Relaxed structures: In2GaTe2Se

Biaxial strain was applied to In2GaTe2Se in the (11-20) plane. Positive strain is tensile. Indices refer to the conventional cell of the ordered crystal (P-3m1). The atoms and the rest of the lattice relaxed, so that the only stress is the imposed one.

In2GaTe2Se (P-3m1), relaxed in PBEsol (our DFT code):
{"group": "P-3m1", "cell": {"a": 4.181, "c": 10.294}, "sites": [["Ga", "1a", 0, 0, 0], ["In", "2d", "1/3", "2/3", 0.34], ["Se", "1b", 0, 0, 0.5], ["Te", "2d", "1/3", "2/3", 0.839]]}

In2GaTe2Se (P-3m1), relaxed in optPBE-vdW (VASP):
{"group": "P-3m1", "cell": {"a": 4.31, "c": 10.567}, "sites": [["Ga", "1a", 0, 0, 0], ["In", "2d", "1/3", "2/3", 0.3396], ["Se", "1b", 0, 0, 0.5], ["Te", "2d", "1/3", "2/3", 0.8352]]}

In2GaTe2Se (P-3m1), relaxed in LDA (GPAW):
{"group": "P-3m1", "cell": {"a": 4.132, "c": 10.169}, "sites": [["Ga", "1a", 0, 0, 0], ["In", "2d", "1/3", "2/3", 0.34], ["Se", "1b", 0, 0, 0.5], ["Te", "2d", "1/3", "2/3", 0.839]]}

In2GaTe2Se (P-3m1), relaxed in r2SCAN+SOC (our DFT code):
{"group": "P-3m1", "cell": {"a": 4.237, "c": 10.377}, "sites": [["Ga", "1a", 0, 0, 0], ["In", "2d", "1/3", "2/3", 0.3393], ["Se", "1b", 0, 0, 0.5], ["Te", "2d", "1/3", "2/3", 0.8358]]}

In2GaTe2Se (P-3m1), relaxed in HSEsol (our DFT code):
{"group": "P-3m1", "cell": {"a": 4.143, "c": 10.392}, "sites": [["Ga", "1a", 0, 0, 0], ["In", "2d", "1/3", "2/3", 0.34], ["Se", "1b", 0, 0, 0.5], ["Te", "2d", "1/3", "2/3", 0.8383]]}

In2GaTe2Se (P-3m1), relaxed in HSE06 (our DFT code):
{"group": "P-3m1", "cell": {"a": 4.2, "c": 10.501}, "sites": [["Ga", "1a", 0, 0, 0], ["In", "2d", "1/3", "2/3", 0.3399], ["Se", "1b", 0, 0, 0.5], ["Te", "2d", "1/3", "2/3", 0.8368]]}

In2GaTe2Se (P-3m1), -1.5% biaxial strain in the (11-20) plane, relaxed in r2SCAN (our DFT code):
{"group": "C2/m", "cell": {"a": 7.225, "b": 4.299, "c": 10.217, "beta": 90.0}, "sites": [["Ga", "2a", 0, 0, 0], ["In", "4i", 0.1678, 0.5, 0.6606], ["Se", "2c", 0, 0, 0.5], ["Te", "4i", 0.1672, 0.5, 0.1635]]}

In2GaTe2Se (P-3m1), -1.5% biaxial strain in the (11-20) plane, relaxed in PBEsol (our DFT code):
{"group": "C2/m", "cell": {"a": 7.132, "b": 4.249, "c": 10.139, "beta": 90.0}, "sites": [["Ga", "2a", 0, 0, 0], ["In", "4i", 0.1671, 0.5, 0.6597], ["Se", "2c", 0, 0, 0.5], ["Te", "4i", 0.1673, 0.5, 0.1606]]}

In2GaTe2Se (P-3m1), -1.5% biaxial strain in the (11-20) plane, relaxed in optPBE-vdW (VASP):
{"group": "C2/m", "cell": {"a": 7.354, "b": 4.376, "c": 10.406, "beta": 90.0}, "sites": [["Ga", "2a", 0, 0, 0], ["In", "4i", 0.1676, 0.5, 0.6602], ["Se", "2c", 0, 0, 0.5], ["Te", "4i", 0.1671, 0.5, 0.1637]]}

In2GaTe2Se (P-3m1), -1.5% biaxial strain in the (11-20) plane, relaxed in LDA (GPAW):
{"group": "C2/m", "cell": {"a": 7.05, "b": 4.2, "c": 10.017, "beta": 90.0}, "sites": [["Ga", "2a", 0, 0, 0], ["In", "4i", 0.1671, 0.5, 0.6598], ["Se", "2c", 0, 0, 0.5], ["Te", "4i", 0.1671, 0.5, 0.1608]]}

In2GaTe2Se (P-3m1), -1.5% biaxial strain in the (11-20) plane, relaxed in r2SCAN+SOC (our DFT code):
{"group": "C2/m", "cell": {"a": 7.228, "b": 4.303, "c": 10.221, "beta": 90.0}, "sites": [["Ga", "2a", 0, 0, 0], ["In", "4i", 0.1678, 0.5, 0.6604], ["Se", "2c", 0, 0, 0.5], ["Te", "4i", 0.1671, 0.5, 0.1635]]}

In2GaTe2Se (P-3m1), -1.5% biaxial strain in the (11-20) plane, relaxed in HSEsol (our DFT code):
{"group": "C2/m", "cell": {"a": 7.068, "b": 4.247, "c": 10.236, "beta": 90.0}, "sites": [["Ga", "2a", 0, 0, 0], ["In", "4i", 0.1676, 0.5, 0.6601], ["Se", "2c", 0, 0, 0.5], ["Te", "4i", 0.1678, 0.5, 0.1617]]}

In2GaTe2Se (P-3m1), -1.5% biaxial strain in the (11-20) plane, relaxed in HSE06 (our DFT code):
{"group": "C2/m", "cell": {"a": 7.163, "b": 4.31, "c": 10.345, "beta": 90.0}, "sites": [["Ga", "2a", 0, 0, 0], ["In", "4i", 0.1681, 0.5, 0.6604], ["Se", "2c", 0, 0, 0.5], ["Te", "4i", 0.1674, 0.5, 0.1631]]}

In2GaTe2Se (P-3m1), +1.5% biaxial strain in the (11-20) plane, relaxed in r2SCAN (our DFT code):
{"group": "C2/m", "cell": {"a": 7.445, "b": 4.175, "c": 10.528, "beta": 90.0}, "sites": [["Ga", "2a", 0, 0, 0], ["In", "4i", 0.1649, 0.5, 0.6611], ["Se", "2c", 0, 0, 0.5], ["Te", "4i", 0.1665, 0.5, 0.165]]}

In2GaTe2Se (P-3m1), +1.5% biaxial strain in the (11-20) plane, relaxed in PBEsol (our DFT code):
{"group": "C2/m", "cell": {"a": 7.35, "b": 4.121, "c": 10.448, "beta": 90.0}, "sites": [["Ga", "2a", 0, 0, 0], ["In", "4i", 0.1658, 0.5, 0.6603], ["Se", "2c", 0, 0, 0.5], ["Te", "4i", 0.166, 0.5, 0.1612]]}

In2GaTe2Se (P-3m1), +1.5% biaxial strain in the (11-20) plane, relaxed in optPBE-vdW (VASP):
{"group": "C2/m", "cell": {"a": 7.578, "b": 4.253, "c": 10.723, "beta": 90.0}, "sites": [["Ga", "2a", 0, 0, 0], ["In", "4i", 0.1649, 0.5, 0.6605], ["Se", "2c", 0, 0, 0.5], ["Te", "4i", 0.1666, 0.5, 0.1659]]}

In2GaTe2Se (P-3m1), +1.5% biaxial strain in the (11-20) plane, relaxed in r2SCAN+SOC (our DFT code):
{"group": "C2/m", "cell": {"a": 7.449, "b": 4.177, "c": 10.533, "beta": 90.0}, "sites": [["Ga", "2a", 0, 0, 0], ["In", "4i", 0.1649, 0.5, 0.6608], ["Se", "2c", 0, 0, 0.5], ["Te", "4i", 0.1665, 0.5, 0.1649]]}

In2GaTe2Se (P-3m1), +1.5% biaxial strain in the (11-20) plane, relaxed in HSEsol (our DFT code):
{"group": "C2/m", "cell": {"a": 7.284, "b": 4.083, "c": 10.548, "beta": 90.0}, "sites": [["Ga", "2a", 0, 0, 0], ["In", "4i", 0.1658, 0.5, 0.6602], ["Se", "2c", 0, 0, 0.5], ["Te", "4i", 0.1659, 0.5, 0.1617]]}

In2GaTe2Se (P-3m1), +1.5% biaxial strain in the (11-20) plane, relaxed in HSE06 (our DFT code):
{"group": "C2/m", "cell": {"a": 7.381, "b": 4.137, "c": 10.66, "beta": 90.0}, "sites": [["Ga", "2a", 0, 0, 0], ["In", "4i", 0.1654, 0.5, 0.6603], ["Se", "2c", 0, 0, 0.5], ["Te", "4i", 0.1662, 0.5, 0.1633]]}

In2GaTe2Se (P-3m1), +1.5% biaxial strain in the (11-20) plane, relaxed in LDA (CP2K):
{"group": "C2/m", "cell": {"a": 7.308, "b": 4.101, "c": 10.386, "beta": 90.0}, "sites": [["Ga", "2a", 0, 0, 0], ["In", "4i", 0.166, 0.5, 0.6598], ["Se", "2c", 0, 0, 0.5], ["Te", "4i", 0.1659, 0.5, 0.1624]]}

In2GaTe2Se (P-3m1), +3% biaxial strain in the (11-20) plane, relaxed in r2SCAN (our DFT code):
{"group": "C2/m", "cell": {"a": 7.555, "b": 4.132, "c": 10.683, "beta": 90.0}, "sites": [["Ga", "2a", 0, 0, 0], ["In", "4i", 0.1621, 0.5, 0.6613], ["Se", "2c", 0, 0, 0.5], ["Te", "4i", 0.1669, 0.5, 0.166]]}

In2GaTe2Se (P-3m1), +3% biaxial strain in the (11-20) plane, relaxed in PBEsol (our DFT code):
{"group": "C2/m", "cell": {"a": 7.458, "b": 4.075, "c": 10.603, "beta": 90.0}, "sites": [["Ga", "2a", 0, 0, 0], ["In", "4i", 0.1645, 0.5, 0.6605], ["Se", "2c", 0, 0, 0.5], ["Te", "4i", 0.1656, 0.5, 0.1611]]}

In2GaTe2Se (P-3m1), +3% biaxial strain in the (11-20) plane, relaxed in optPBE-vdW (VASP):
{"group": "C2/m", "cell": {"a": 7.69, "b": 4.211, "c": 10.881, "beta": 90.0}, "sites": [["Ga", "2a", 0, 0, 0], ["In", "4i", 0.1624, 0.5, 0.6607], ["Se", "2c", 0, 0, 0.5], ["Te", "4i", 0.1671, 0.5, 0.1675]]}

In2GaTe2Se (P-3m1), +3% biaxial strain in the (11-20) plane, relaxed in r2SCAN+SOC (our DFT code):
{"group": "C2/m", "cell": {"a": 7.559, "b": 4.133, "c": 10.688, "beta": 90.0}, "sites": [["Ga", "2a", 0, 0, 0], ["In", "4i", 0.1621, 0.5, 0.6611], ["Se", "2c", 0, 0, 0.5], ["Te", "4i", 0.167, 0.5, 0.1659]]}

In2GaTe2Se (P-3m1), +3% biaxial strain in the (11-20) plane, relaxed in HSEsol (our DFT code):
{"group": "C2/m", "cell": {"a": 7.391, "b": 4.031, "c": 10.704, "beta": 90.0}, "sites": [["Ga", "2a", 0, 0, 0], ["In", "4i", 0.1645, 0.5, 0.6605], ["Se", "2c", 0, 0, 0.5], ["Te", "4i", 0.1653, 0.5, 0.161]]}

In2GaTe2Se (P-3m1), +3% biaxial strain in the (11-20) plane, relaxed in HSE06 (our DFT code):
{"group": "C2/m", "cell": {"a": 7.49, "b": 4.091, "c": 10.818, "beta": 90.0}, "sites": [["Ga", "2a", 0, 0, 0], ["In", "4i", 0.1631, 0.5, 0.6605], ["Se", "2c", 0, 0, 0.5], ["Te", "4i", 0.1665, 0.5, 0.164]]}

In2GaTe2Se (P-3m1), +3% biaxial strain in the (11-20) plane, relaxed in LDA (CP2K):
{"group": "C2/m", "cell": {"a": 7.416, "b": 4.057, "c": 10.54, "beta": 90.0}, "sites": [["Ga", "2a", 0, 0, 0], ["In", "4i", 0.1648, 0.5, 0.66], ["Se", "2c", 0, 0, 0.5], ["Te", "4i", 0.1653, 0.5, 0.1624]]}

In2GaTe2Se (P-3m1), +3% biaxial strain in the (11-20) plane, other dimensions held, relaxed in r2SCAN (our DFT code):
{"group": "C2/m", "cell": {"a": 7.555, "b": 4.235, "c": 10.683, "beta": 90.0}, "sites": [["Ga", "2a", 0, 0, 0], ["In", "4i", 0.1638, 0.5, 0.6612], ["Se", "2c", 0, 0, 0.5], ["Te", "4i", 0.1672, 0.5, 0.1684]]}

In2GaTe2Se (P-3m1), +3% biaxial strain in the (11-20) plane, other dimensions held, relaxed in PBEsol (our DFT code):
{"group": "C2/m", "cell": {"a": 7.458, "b": 4.181, "c": 10.603, "beta": 90.0}, "sites": [["Ga", "2a", 0, 0, 0], ["In", "4i", 0.1654, 0.5, 0.6605], ["Se", "2c", 0, 0, 0.5], ["Te", "4i", 0.1662, 0.5, 0.1628]]}

In2GaTe2Se (P-3m1), +3% biaxial strain in the (11-20) plane, other dimensions held, relaxed in optPBE-vdW (VASP):
{"group": "C2/m", "cell": {"a": 7.69, "b": 4.311, "c": 10.881, "beta": 90.0}, "sites": [["Ga", "2a", 0, 0, 0], ["In", "4i", 0.1637, 0.5, 0.6605], ["Se", "2c", 0, 0, 0.5], ["Te", "4i", 0.1675, 0.5, 0.1702]]}

In2GaTe2Se (P-3m1), +3% biaxial strain in the (11-20) plane, other dimensions held, relaxed in r2SCAN+SOC (our DFT code):
{"group": "C2/m", "cell": {"a": 7.559, "b": 4.237, "c": 10.688, "beta": 90.0}, "sites": [["Ga", "2a", 0, 0, 0], ["In", "4i", 0.1637, 0.5, 0.6609], ["Se", "2c", 0, 0, 0.5], ["Te", "4i", 0.1672, 0.5, 0.1683]]}

In2GaTe2Se (P-3m1), +3% biaxial strain in the (11-20) plane, other dimensions held, relaxed in HSEsol (our DFT code):
{"group": "C2/m", "cell": {"a": 7.391, "b": 4.143, "c": 10.704, "beta": 90.0}, "sites": [["Ga", "2a", 0, 0, 0], ["In", "4i", 0.1652, 0.5, 0.6601], ["Se", "2c", 0, 0, 0.5], ["Te", "4i", 0.1663, 0.5, 0.1646]]}

In2GaTe2Se (P-3m1), +3% biaxial strain in the (11-20) plane, other dimensions held, relaxed in HSE06 (our DFT code):
{"group": "C2/m", "cell": {"a": 7.49, "b": 4.199, "c": 10.818, "beta": 90.0}, "sites": [["Ga", "2a", 0, 0, 0], ["In", "4i", 0.162, 0.5, 0.6578], ["Se", "2c", 0, 0, 0.5], ["Te", "4i", 0.1702, 0.5, 0.1839]]}

In2GaTe2Se (P-3m1), +3% biaxial strain in the (11-20) plane, other dimensions held, relaxed in LDA (CP2K):
{"group": "C2/m", "cell": {"a": 7.416, "b": 4.157, "c": 10.54, "beta": 90.0}, "sites": [["Ga", "2a", 0, 0, 0], ["In", "4i", 0.1655, 0.5, 0.6599], ["Se", "2c", 0, 0, 0.5], ["Te", "4i", 0.166, 0.5, 0.1641]]}
